Relaxed structures: LaNbO4

Shear strain was applied to LaNbO4 between [110] and [001]. The strain is the decrease of the right angle between them, in hundredths of a radian. Only the atoms relaxed in the strained cells.

LaNbO4 (I41/a), +1.5% shear strain between [110] and [001], relaxed in PBE (VASP):
{"group": "P-1", "cell": {"a": 5.429, "b": 5.429, "c": 6.959, "alpha": 67.6, "beta": 67.6, "gamma": 90.0}, "sites": [["La", "2i", 0.3752, 0.1257, 0.2499], ["Nb", "2i", 0.1224, 0.3745, 0.7499], ["O", "2i", 0.0517, 0.7057, 0.5786], ["O", "2i", 0.2063, 0.8679, 0.0804], ["O", "2i", 0.2844, 0.4484, 0.9209], ["O", "2i", 0.3678, 0.2133, 0.5808]]}

LaNbO4 (I41/a), +3% shear strain between [110] and [001], relaxed in PBE (VASP):
{"group": "P-1", "cell": {"a": 5.429, "b": 5.429, "c": 6.911, "alpha": 67.99, "beta": 67.99, "gamma": 89.99}, "sites": [["La", "2i", 0.3755, 0.1264, 0.2498], ["Nb", "2i", 0.1199, 0.374, 0.7497], ["O", "2i", 0.0516, 0.7056, 0.5775], ["O", "2i", 0.2067, 0.8671, 0.081], ["O", "2i", 0.2831, 0.4484, 0.9215], ["O", "2i", 0.3672, 0.2122, 0.5819]]}

LaNbO4 (I41/a), +4.5% shear strain between [110] and [001], relaxed in PBE (VASP):
{"group": "P-1", "cell": {"a": 5.43, "b": 5.43, "c": 6.863, "alpha": 68.38, "beta": 68.38, "gamma": 89.99}, "sites": [["La", "2i", 0.3759, 0.1272, 0.2495], ["Nb", "2i", 0.1174, 0.3736, 0.7492], ["O", "2i", 0.0511, 0.7053, 0.5763], ["O", "2i", 0.207, 0.8664, 0.0816], ["O", "2i", 0.2818, 0.4485, 0.922], ["O", "2i", 0.3669, 0.2111, 0.5829]]}
